Relaxed structures: FeCo2Zn

Superlattices of FeCo2Zn and FeCo2Si were built with (001) interfaces. Each has n planes of Zn and then n of Si, and n was varied. Each stands free: its atoms and lattice relaxed, so the two kinds of layer share one in-plane lattice. The two pure crystals are given unstrained, in the same structure.

FeCo2Zn (Fm-3m), spin-polarized, relaxed in PBEsol (VASP):
{"group": "Fm-3m", "cell": {"a": 5.608}, "sites": [["Co", "8c", 0.25, 0.25, 0.25], ["Fe", "4a", 0, 0, 0], ["Zn", "4b", 0, 0, 0.5]]}

FeCo2Zn (Fm-3m), spin-polarized, relaxed in LDA (our DFT code):
{"group": "Fm-3m", "cell": {"a": 5.54}, "sites": [["Co", "8c", 0.25, 0.25, 0.25], ["Fe", "4a", 0, 0, 0], ["Zn", "4b", 0, 0, 0.5]]}

Fe2Co4ZnSi (P4/mmm), 1 + 1 superlattice, spin-polarized, relaxed in LDA (our DFT code):
{"group": "P4/mmm", "cell": {"a": 3.89, "c": 5.54}, "sites": [["Co", "4i", 0, 0.5, 0.2417], ["Fe", "1a", 0, 0, 0], ["Fe", "1d", 0.5, 0.5, 0.5], ["Si", "1c", 0.5, 0.5, 0], ["Zn", "1b", 0, 0, 0.5]]}

Fe2Co4ZnSi (P4/mmm), 1 + 1 superlattice, spin-polarized, relaxed in r2SCAN (our DFT code):
{"group": "P4/mmm", "cell": {"a": 3.958, "c": 5.632}, "sites": [["Co", "4i", 0, 0.5, 0.2409], ["Fe", "1a", 0, 0, 0], ["Fe", "1d", 0.5, 0.5, 0.5], ["Si", "1c", 0.5, 0.5, 0], ["Zn", "1b", 0, 0, 0.5]]}

Fe2Co4ZnSi (P4/nmm), 2 + 2 superlattice, spin-polarized, relaxed in LDA (our DFT code):
{"group": "P4/nmm", "origin": 2, "cell": {"a": 3.89, "c": 11.083}, "sites": [["Co", "2a", 0.25, 0.75, 0], ["Co", "2b", 0.25, 0.75, 0.5], ["Co", "4f", 0.25, 0.75, 0.2578], ["Fe", "2c", 0.25, 0.25, 0.3749], ["Fe", "2c", 0.25, 0.25, 0.8766], ["Si", "2c", 0.25, 0.25, 0.6241], ["Zn", "2c", 0.25, 0.25, 0.1278]]}

Fe2Co4ZnSi (P4/nmm), 2 + 2 superlattice, spin-polarized, relaxed in r2SCAN (our DFT code):
{"group": "P4/nmm", "origin": 2, "cell": {"a": 3.954, "c": 11.32}, "sites": [["Co", "2a", 0.25, 0.75, 0], ["Co", "2b", 0.25, 0.75, 0.5], ["Co", "4f", 0.25, 0.75, 0.259], ["Fe", "2c", 0.25, 0.25, 0.3756], ["Fe", "2c", 0.25, 0.25, 0.8753], ["Si", "2c", 0.25, 0.25, 0.6234], ["Zn", "2c", 0.25, 0.25, 0.1289]]}

FeCo2Si (Fm-3m), spin-polarized, relaxed in PBEsol (VASP):
{"group": "Fm-3m", "cell": {"a": 5.545}, "sites": [["Co", "8c", 0.25, 0.25, 0.25], ["Fe", "4a", 0, 0, 0], ["Si", "4b", 0, 0, 0.5]]}
